Magnetic moments of Ba2Tb2Cr4O11 (Cmmm)

The starting structure is that of Ba2Nd2Fe4O11 (Cmmm), with Nd replaced by Tb, and Fe replaced by Cr.

Method
VASP relaxed the atoms and the lattice in PBE+U, with PBE PAW potentials (O, Cr_pv, Ba_sv_GW, Tb_3), a 520 eV cutoff, Gaussian smearing of 0.05 eV, U = 3.7 eV on Cr d and 3×3×6 k-points along the computed cell's own vectors. r2SCAN was run once at that geometry, with no U, from the same starting spins. Its potential for Cr has the 3p shell in the core. The spins are collinear and spin–orbit coupling is left out, so no moment has an orbital part. An atom's moment is the part within a sphere round it, so the atoms' moments needn't add up to the cell's. In a test, such moments on V to Ni lay typically 0.2 to 0.4 μB from measured ordered moments. In a test, a search of spin orders like the one below ended with antiparallel spins for three in four known antiferromagnets, and with parallel ones for seven in eight ferromagnets.

Computing times, on virtual CPUs of a shared server
Method | k-points | Work | Runs | Total CPU time
PBE+U (VASP) | 3×3×6 | 1 cell of 19 atoms, relaxed | 6 | 1.8 h
r2SCAN (VASP) | 3×3×6 | 1 cell of 19 atoms, fixed geometry | 1 | 49 min
A total includes any relaxation, mostly from another method's geometry, and further runs for band edges, spin states, other properties or references, whose cells and meshes can differ.

A machine-learned potential finds that the relaxed structure, once disturbed, distorts and gains about 13 meV per atom or more. The 4f electrons of Tb are frozen in the core, as in Tb³⁺, so no computed moment includes theirs. By Hund's rules the free ion has 9 μB, from spin and orbit together, and a crystal's field can lower that. The PBE+U formation energy is against the pure elements, each relaxed by the same method but with no U on Cr. It includes the fitted corrections of Wang et al. (2021) that the Materials Project uses: −0.687 eV for each O and −1.999 eV for each Cr. In a test on known compounds, such values lay typically 0.05 eV per atom from measured enthalpies, and over 0.18 in one case of ten. It doesn't show whether the crystal is stable against other compounds.

Structure
The crystal is orthorhombic (Cmmm). Its 19-atom cell in fractional coordinates:
a, b, c = 8.696, 8.696, 3.913 Å; α, β, γ = 90°, 90°, 125.63°
O 0.858 0.6513 0
O 0.3487 0.142 0
O 0.142 0.3487 0
O 0.6513 0.858 0
O 0.0922 0.9078 0.5
O 0.9078 0.0922 0.5
O 0.3892 0.6108 0.5
O 0.6108 0.3892 0.5
O 0.2463 0.7537 0
O 0.7537 0.2463 0
O 0.5 0.5 0
Cr 0.1215 0.8785 0
Cr 0.8785 0.1215 0
Cr 0.3767 0.6233 0
Cr 0.6233 0.3767 0
Ba 0 0.5 0.5
Ba 0.5 0 0.5
Tb 0.7209 0.7209 0.5
Tb 0.2791 0.2791 0.5

Spin moments in μB, without the 4f electrons of Tb, in the same order of atoms:
PBE+U: 0.00 0.00 0.00 0.00 −0.02 −0.02 0.00 0.00 −0.01 −0.01 −0.01 2.89 2.89 −2.83 −2.83 0.00 0.00 −0.01 −0.01
r2SCAN: 0.01 0.01 0.01 0.01 0.00 0.00 −0.02 −0.02 −0.01 −0.01 −0.04 2.79 2.79 −2.74 −2.74 0.00 0.00 −0.01 −0.01

Results
Property | Method and value
Net spin moment of the 19-atom cell, without the 4f electrons of Tb | PBE+U gives 0.00 μB, r2SCAN gives 0.00 μB
Formation energy | PBE+U gives −2.886 eV/atom
Volume | PBE+U gives 12.66 Å³ per atom

In PBE+U the state given has antiparallel spins that cancel, and a gap at the computed k-points. Its spins started with sizes of 4 μB on Cr. The crystal was first relaxed from a start with parallel spins, and two other patterns of signs were then tried at that geometry. The lower lay 33 meV per atom of Cr below the first state, so it was relaxed in its turn and is the one given. The first had parallel spins, with a net moment of 12.00 μB for this cell. An order that wasn't tried may lie lower. The relaxation kept the symmetry of the atoms and their starting spins. Any distortions of under 0.02 Å were then averaged out.